Relaxed structures: Sr2RhO2S2

A uniaxial stress strained Sr2RhO2S2 along [001]. Positive strain is tensile. Indices refer to the conventional cell of the ordered crystal (Imm2). The atoms and the rest of the lattice relaxed, so that the only stress is the imposed one.

Sr2RhO2S2 (Imm2), -1.5% uniaxial strain along [001], spin-polarized, relaxed in PBE (Quantum ESPRESSO):
{"group": "Imm2", "cell": {"a": 4.033, "b": 4.566, "c": 14.108}, "sites": [["O", "2a", 0, 0, 0.5366], ["O", "2b", 0, 0.5, 0.1628], ["Rh", "2b", 0, 0.5, 0.0207], ["S", "2a", 0, 0, 0.9795], ["S", "2b", 0, 0.5, 0.8392], ["Sr", "2b", 0, 0.5, 0.329], ["Sr", "2b", 0, 0.5, 0.6323]]}

Sr2RhO2S2 (Imm2), -0.75% uniaxial strain along [001], spin-polarized, relaxed in PBE (Quantum ESPRESSO):
{"group": "Imm2", "cell": {"a": 4.028, "b": 4.553, "c": 14.215}, "sites": [["O", "2a", 0, 0, 0.5372], ["O", "2b", 0, 0.5, 0.1624], ["Rh", "2b", 0, 0.5, 0.021], ["S", "2a", 0, 0, 0.9793], ["S", "2b", 0, 0.5, 0.8393], ["Sr", "2b", 0, 0.5, 0.3284], ["Sr", "2b", 0, 0.5, 0.6324]]}

Sr2RhO2S2 (Imm2), +0.75% uniaxial strain along [001], spin-polarized, relaxed in PBE (Quantum ESPRESSO):
{"group": "Imm2", "cell": {"a": 4.013, "b": 4.536, "c": 14.43}, "sites": [["O", "2a", 0, 0, 0.1618], ["O", "2b", 0, 0.5, 0.5379], ["Rh", "2a", 0, 0, 0.0215], ["S", "2a", 0, 0, 0.8395], ["S", "2b", 0, 0.5, 0.9794], ["Sr", "2a", 0, 0, 0.3274], ["Sr", "2a", 0, 0, 0.6325]]}

Sr2RhO2S2 (Imm2), +1.5% uniaxial strain along [001], spin-polarized, relaxed in PBE (Quantum ESPRESSO):
{"group": "Imm2", "cell": {"a": 4.008, "b": 4.526, "c": 14.537}, "sites": [["O", "2a", 0, 0, 0.1614], ["O", "2b", 0, 0.5, 0.5384], ["Rh", "2a", 0, 0, 0.0218], ["S", "2a", 0, 0, 0.8394], ["S", "2b", 0, 0.5, 0.9795], ["Sr", "2a", 0, 0, 0.327], ["Sr", "2a", 0, 0, 0.6325]]}

Sr2RhO2S2 (Imm2), +1.5% uniaxial strain along [001], other dimensions held, spin-polarized, relaxed in PBE (Quantum ESPRESSO):
{"group": "Imm2", "cell": {"a": 4.018, "b": 4.547, "c": 14.537}, "sites": [["O", "2a", 0, 0, 0.1614], ["O", "2b", 0, 0.5, 0.5382], ["Rh", "2a", 0, 0, 0.0218], ["S", "2a", 0, 0, 0.8396], ["S", "2b", 0, 0.5, 0.9797], ["Sr", "2a", 0, 0, 0.3271], ["Sr", "2a", 0, 0, 0.6322]]}
